Relaxed structures: BaPbSe2

In BaPbSe2, every Ba atom was replaced by Ca or Sr. Each began in the structure of BaPbSe2, and the atoms and the lattice relaxed within its symmetry.

BaPbSe2 (R-3m), relaxed in HSE06 (VASP):
{"group": "R-3m", "cell": {"a": 4.531, "c": 22.153}, "sites": [["Ba", "3a", 0, 0, 0], ["Pb", "3b", 0, 0, 0.5], ["Se", "6c", 0, 0, 0.2455]]}

CaPbSe2 (R-3m), relaxed in HSE06 (VASP):
{"group": "R-3m", "cell": {"a": 4.281, "c": 21.182}, "sites": [["Ca", "3a", 0, 0, 0], ["Pb", "3b", 0, 0, 0.5], ["Se", "6c", 0, 0, 0.2541]]}

SrPbSe2 (R-3m), held on the lattice of BaPbSe2, relaxed in r2SCAN (VASP):
{"group": "R-3m", "cell": {"a": 4.545, "c": 22.157}, "sites": [["Pb", "3b", 0, 0, 0.5], ["Se", "6c", 0, 0, 0.2498], ["Sr", "3a", 0, 0, 0]]}

SrPbSe2 (R-3m), held on the lattice of BaPbSe2, relaxed in PBEsol (Quantum ESPRESSO):
{"group": "R-3m", "cell": {"a": 4.483, "c": 21.9}, "sites": [["Pb", "3b", 0, 0, 0.5], ["Se", "6c", 0, 0, 0.2497], ["Sr", "3a", 0, 0, 0]]}

SrPbSe2 (R-3m), held on the lattice of BaPbSe2, relaxed in HSE06 (VASP):
{"group": "R-3m", "cell": {"a": 4.532, "c": 22.152}, "sites": [["Pb", "3b", 0, 0, 0.5], ["Se", "6c", 0, 0, 0.2496], ["Sr", "3a", 0, 0, 0]]}
